Relaxed structures: BaSrF2

The outermost plane of Ba on both faces of a (11-20) film of BaSrF2 was replaced by Mg, Ca or Ra. The film has 16 atoms in its cell. They relaxed, at the in-plane lattice that an earlier step gave it.

A (11-20) film of BaSrF2, about 9 Å thick (on the ordered crystal's own axes), relaxed in PBEsol:
16
Lattice="7.0578 0 0 -2.7271 7.0926 0 0 0 19.5807" pbc="T T F"
Sr 3.529 0 6.464
F 5.639 1.009 6.605
F -1.308 6.083 6.605
Ba -1.364 3.546 6.676
Ba 0 0 8.566
F -0.087 2.705 8.745
F 4.418 4.387 8.745
Sr 2.165 3.546 8.794
Sr 3.529 0 10.787
F 5.782 0.841 10.836
F -1.451 6.252 10.836
Ba -1.364 3.546 11.014
Ba 0 0 12.905
F 0.055 2.537 12.975
F 4.275 4.555 12.975
Sr 2.165 3.546 13.117

A (11-20) film of BaSrF2, about 9 Å thick (on the ordered crystal's own axes), with Mg for the outermost Ba, relaxed in PBEsol:
16
Lattice="7.0578 0 0 -2.7271 7.0926 0 0 0 19.6521" pbc="T T F"
Sr 3.529 0 6.617
F 5.297 1.725 6.914
F -0.966 5.368 6.914
Mg -1.364 3.546 7.455
Ba 0 0 8.45
F -0.152 2.858 8.829
Sr 2.165 3.546 8.844
F 4.483 4.235 8.829
Sr 3.529 0 10.808
F 5.846 0.688 10.823
F -1.515 6.404 10.823
Ba -1.364 3.546 11.203
Mg 0 0 12.197
F 0.398 1.822 12.738
F 3.933 5.271 12.738
Sr 2.165 3.546 13.035

A (11-20) film of BaSrF2, about 9 Å thick (on the ordered crystal's own axes), with Ca for the outermost Ba, relaxed in PBEsol:
16
Lattice="7.0578 0 0 -2.7271 7.0926 0 0 0 19.6521" pbc="T T F"
Sr 3.529 0 6.543
F 5.501 1.348 6.764
F -1.17 5.744 6.764
Ca -1.364 3.546 7.132
Ba 0 0 8.506
F -0.127 2.775 8.828
F 4.458 4.317 8.828
Sr 2.165 3.546 8.861
Sr 3.529 0 10.791
F 5.822 0.771 10.824
F -1.491 6.322 10.824
Ba -1.364 3.546 11.146
Ca 0 0 12.52
F 0.194 2.198 12.888
F 4.137 4.895 12.888
Sr 2.165 3.546 13.109

A (11-20) film of BaSrF2, about 9 Å thick (on the ordered crystal's own axes), with Ra for the outermost Ba, relaxed in PBEsol:
16
Lattice="7.0578 0 0 -2.7271 7.0926 0 0 0 19.6521" pbc="T T F"
Sr 3.529 0 6.512
F 5.664 0.929 6.643
Ra -1.364 3.546 6.569
F -1.333 6.164 6.643
Ba 0 0 8.641
F -0.076 2.693 8.756
Sr 2.165 3.546 8.806
F 4.407 4.4 8.756
Sr 3.529 0 10.846
F 5.77 0.854 10.896
F -1.44 6.239 10.896
Ba -1.364 3.546 11.011
F 0.03 2.618 13.009
F 4.3 4.475 13.009
Ra 0 0 13.083
Sr 2.165 3.546 13.141
